Relaxed structures: PbSnS2

The Sn and Pb atoms of PbSnS2 were arranged in different patterns on the sites that they share. All patterns used one cell of 16 atoms with 8 of these sites, and the atoms and the lattice relaxed.

PbSnS2 (Pmc21), relaxed in rev-vdW-DF2 (VASP):
{"group": "Pmc2_1", "cell": {"a": 4.108, "b": 4.278, "c": 11.527}, "sites": [["Pb", "2b", 0.5, 0.1419, 0.6161], ["S", "2a", 0, 0.3049, 0.1511], ["S", "2b", 0.5, 0.2202, 0.8586], ["Sn", "2a", 0, 0.3724, 0.3741]]}

PbSnS2 (P-1), relaxed in rev-vdW-DF2 (VASP):
{"group": "P-1", "cell": {"a": 5.94, "b": 5.946, "c": 12.224, "alpha": 103.39, "beta": 103.2, "gamma": 91.35}, "sites": [["Pb", "2i", 0.1372, 0.7447, 0.6196], ["Pb", "2i", 0.2459, 0.1407, 0.1204], ["S", "2i", 0.1943, 0.2308, 0.6493], ["S", "2i", 0.2087, 0.6739, 0.1483], ["S", "2i", 0.2666, 0.8149, 0.8565], ["S", "2i", 0.3375, 0.2921, 0.3573], ["Sn", "2i", 0.2537, 0.3785, 0.8757], ["Sn", "2i", 0.3706, 0.7509, 0.3745]]}

PbSnS2 (Pmn21), relaxed in rev-vdW-DF2 (VASP):
{"group": "Pmn2_1", "cell": {"a": 4.123, "b": 11.558, "c": 4.273}, "sites": [["Pb", "2a", 0, 0.1285, 0.1463], ["S", "2a", 0, 0.3993, 0.7842], ["S", "2a", 0, 0.8922, 0.1935], ["Sn", "2a", 0, 0.6254, 0.876]]}

PbSnS2 (P21/m), relaxed in rev-vdW-DF2 (VASP) (doubtful):
{"group": "P2_1/m", "cell": {"a": 4.276, "b": 4.113, "c": 11.697, "beta": 94.71}, "sites": [["Pb", "2e", 0.3216, 0.25, 0.6301], ["S", "2e", 0.1321, 0.25, 0.3463], ["S", "2e", 0.4339, 0.25, 0.8642], ["Sn", "2e", 0.1506, 0.25, 0.1167]]}
